Relaxed structures: KNaMg2As2

In KNaMg2As2, every K atom was replaced by Rb or Cs. Each began in the structure of KNaMg2As2, and the atoms and the lattice relaxed within its symmetry.

KNaMg2As2 (P4mm), relaxed in r2SCAN+D4 (our DFT code):
{"group": "P4mm", "cell": {"a": 4.467, "c": 7.457}, "sites": [["As", "1a", 0, 0, 0.4326], ["As", "1b", 0.5, 0.5, 0.8355], ["K", "1a", 0, 0, 0.0003], ["Mg", "2c", 0, 0.5, 0.6338], ["Na", "1b", 0.5, 0.5, 0.281]]}

KNaMg2As2 (P4mm), relaxed in PBE0 (our DFT code):
{"group": "P4mm", "cell": {"a": 4.475, "c": 7.528}, "sites": [["As", "1a", 0, 0, 0.4318], ["As", "1b", 0.5, 0.5, 0.8337], ["K", "1a", 0, 0, 0.9998], ["Mg", "2c", 0, 0.5, 0.6333], ["Na", "1b", 0.5, 0.5, 0.2851]]}

KNaMg2As2 (P4mm), relaxed in HSE06 (our DFT code):
{"group": "P4mm", "cell": {"a": 4.477, "c": 7.532}, "sites": [["As", "1a", 0, 0, 0.432], ["As", "1b", 0.5, 0.5, 0.8335], ["K", "1a", 0, 0, 0.9999], ["Mg", "2c", 0, 0.5, 0.6332], ["Na", "1b", 0.5, 0.5, 0.2852]]}

RbNaMg2As2 (P4mm), relaxed in r2SCAN+D4 (our DFT code):
{"group": "P4mm", "cell": {"a": 4.467, "c": 8.018}, "sites": [["As", "1a", 0, 0, 0.4326], ["As", "1b", 0.5, 0.5, 0.8088], ["Mg", "2c", 0, 0.5, 0.6268], ["Na", "1b", 0.5, 0.5, 0.3206], ["Rb", "1a", 0, 0, 0.0013]]}

RbNaMg2As2 (P4mm), relaxed in PBE0 (our DFT code):
{"group": "P4mm", "cell": {"a": 4.471, "c": 8.142}, "sites": [["As", "1a", 0, 0, 0.4317], ["As", "1b", 0.5, 0.5, 0.8055], ["Mg", "2c", 0, 0.5, 0.6258], ["Na", "1b", 0.5, 0.5, 0.3285], ["Rb", "1a", 0, 0, 0.9996]]}

RbNaMg2As2 (P4mm), relaxed in LDA (CP2K):
{"group": "P4mm", "cell": {"a": 4.426, "c": 7.69}, "sites": [["As", "1a", 0, 0, 0.4308], ["As", "1b", 0.5, 0.5, 0.8267], ["Mg", "2c", 0, 0.5, 0.6306], ["Na", "1b", 0.5, 0.5, 0.2957], ["Rb", "1a", 0, 0, 0.0026]]}

CsNaMg2As2 (P4mm), relaxed in r2SCAN+D4 (our DFT code):
{"group": "P4mm", "cell": {"a": 4.467, "c": 8.679}, "sites": [["As", "1a", 0, 0, 0.437], ["As", "1b", 0.5, 0.5, 0.7854], ["Cs", "1a", 0, 0, 0.0014], ["Mg", "2c", 0, 0.5, 0.6208], ["Na", "1b", 0.5, 0.5, 0.3517]]}

CsNaMg2As2 (P4mm), relaxed in PBE0 (our DFT code):
{"group": "P4mm", "cell": {"a": 4.478, "c": 8.734}, "sites": [["As", "1a", 0, 0, 0.4368], ["As", "1b", 0.5, 0.5, 0.7853], ["Cs", "1a", 0, 0, 0.9986], ["Mg", "2c", 0, 0.5, 0.6208], ["Na", "1b", 0.5, 0.5, 0.3547]]}

CsNaMg2As2 (P4mm), relaxed in HSE06 (our DFT code):
{"group": "P4mm", "cell": {"a": 4.48, "c": 8.741}, "sites": [["As", "1a", 0, 0, 0.4371], ["As", "1b", 0.5, 0.5, 0.7851], ["Cs", "1a", 0, 0, 0.9985], ["Mg", "2c", 0, 0.5, 0.6208], ["Na", "1b", 0.5, 0.5, 0.3548]]}

RbNaMg2As2 (P4mm), held on the lattice of KNaMg2As2, relaxed in r2SCAN+D4 (our DFT code):
{"group": "P4mm", "cell": {"a": 4.466, "c": 7.458}, "sites": [["As", "1a", 0, 0, 0.4352], ["As", "1b", 0.5, 0.5, 0.8283], ["Mg", "2c", 0, 0.5, 0.6317], ["Na", "1b", 0.5, 0.5, 0.2881], ["Rb", "1a", 0, 0, 0.0019]]}

RbNaMg2As2 (P4mm), held on the lattice of KNaMg2As2, relaxed in PBE0 (our DFT code):
{"group": "P4mm", "cell": {"a": 4.475, "c": 7.529}, "sites": [["As", "1a", 0, 0, 0.4339], ["As", "1b", 0.5, 0.5, 0.8267], ["Mg", "2c", 0, 0.5, 0.6313], ["Na", "1b", 0.5, 0.5, 0.2929], ["Rb", "1a", 0, 0, 0.0009]]}

RbNaMg2As2 (P4mm), held on the lattice of KNaMg2As2, relaxed in HSE06 (our DFT code):
{"group": "P4mm", "cell": {"a": 4.477, "c": 7.533}, "sites": [["As", "1a", 0, 0, 0.434], ["As", "1b", 0.5, 0.5, 0.8264], ["Mg", "2c", 0, 0.5, 0.6312], ["Na", "1b", 0.5, 0.5, 0.2931], ["Rb", "1a", 0, 0, 0.0011]]}

RbNaMg2As2 (P4mm), held on the lattice of KNaMg2As2, relaxed in LDA (CP2K):
{"group": "P4mm", "cell": {"a": 4.411, "c": 7.353}, "sites": [["As", "1a", 0, 0, 0.4314], ["As", "1b", 0.5, 0.5, 0.8375], ["Mg", "2c", 0, 0.5, 0.6343], ["Na", "1b", 0.5, 0.5, 0.2788], ["Rb", "1a", 0, 0, 0.0008]]}
